Tl2ZrBr6 (C2/m)

The starting structure is a calculated one from the Open Quantum Materials Database.

We optimised the atoms and lattice with plane-wave HSE06 in our DFT code, keeping the symmetry. We then ran LAK (VASP) on the result. For comparison we relaxed it with r2SCAN (our DFT code) and the machine-learned potential PET-OMat-S.

Computing times, on virtual CPUs of a shared AMD EPYC server
Method | k-points | One run
HSE06 (our DFT code) | 4×4×4 | 68 s on 2 CPUs
HSE06 (VASP) | 2×2×2 | not given
r2SCAN (our DFT code) | 4×4×4 | 50 s on 1 CPU
LAK (VASP) | 4×4×4 | not given
TM (VASP) | 4×4×4 | not given
HSE12 (VASP) | 2×2×2 | not given
PET-OMat-S | n/a | under 1 s on 1 CPU
One run is the wall time to compute the 9-atom cell from scratch, at fixed geometry with those k-points, plus any analysis of its bands, orbitals and charges, which differs between methods. Semilocal runs correct the energies, forces and stresses of HSE06 (VASP) and HSE12 (VASP) for a coarse k-mesh, and a single run's time leaves them out.

Spin-orbit coupling is left out of the properties listed below, though the crystal holds Tl. The formation energy's elemental references include the Br2 molecule.

Property | HSE06 | r2SCAN | PET-OMat-S | LAK
Band gap (eV) | 3.65 | 2.90 | n/a | 3.09
Formation energy (eV/atom) | −1.393 | −1.505 | −1.363 | n/a
Volume per atom (Å³) | 35.51 | 33.44 | 36.68 | n/a
Harmonic-mean electron mass (m_e) | n/a | 1.588 | n/a | 1.658
Harmonic-mean hole mass (m_e) | n/a | 1.47 | n/a | 1.60
Highest TO phonon at Γ (cm⁻¹) | n/a | n/a | 209 | n/a

In HSE06 the gap is indirect; the conduction edge is mainly Zr d. LDA in our DFT code disagrees on the volume per atom, giving 29.30 Å³.

At 0 K, PBEsol in the program VASP finds a vibration that is very soft or unstable.

data_Tl2ZrBr6
_symmetry_space_group_name_H-M 'C2/m'
_symmetry_Int_Tables_number 12
_cell_length_a 13.179
_cell_length_b 7.594
_cell_length_c 7.807
_cell_angle_alpha 90
_cell_angle_beta 125.12
_cell_angle_gamma 90
loop_
_atom_site_label
_atom_site_fract_x
_atom_site_fract_y
_atom_site_fract_z
Br1 0.235 0 0.3145
Br2 0.4552 0.2562 0.1881
Zr1 0 0 0
Tl1 0.7527 0 0.2345

Zr has 6 Br at 2.62 to 2.63 Å; Tl has 5 Br at 3.43 Å.